Relaxed structures: EuCuAs

The crystal structure of EuCuAs was changed from I41md to P-62m or P4/nmm. The composition was held, and the atoms and the lattice relaxed within each structure's symmetry.

EuCuAs (P-62m), spin-polarized, relaxed in PBEsol (VASP):
{"group": "P-62m", "cell": {"a": 6.832, "c": 4.26}, "sites": [["As", "1a", 0, 0, 0], ["As", "2d", "1/3", "2/3", 0.5], ["Cu", "3g", 0, 0.2346, 0.5], ["Eu", "3f", 0, 0.5784, 0]]}

EuCuAs (P4/nmm), spin-polarized, relaxed in PBEsol (VASP):
{"group": "P4/nmm", "origin": 2, "cell": {"a": 4.149, "c": 6.783}, "sites": [["As", "2c", 0.25, 0.25, 0.2176], ["Cu", "2a", 0.25, 0.75, 0], ["Eu", "2c", 0.25, 0.25, 0.6785]]}
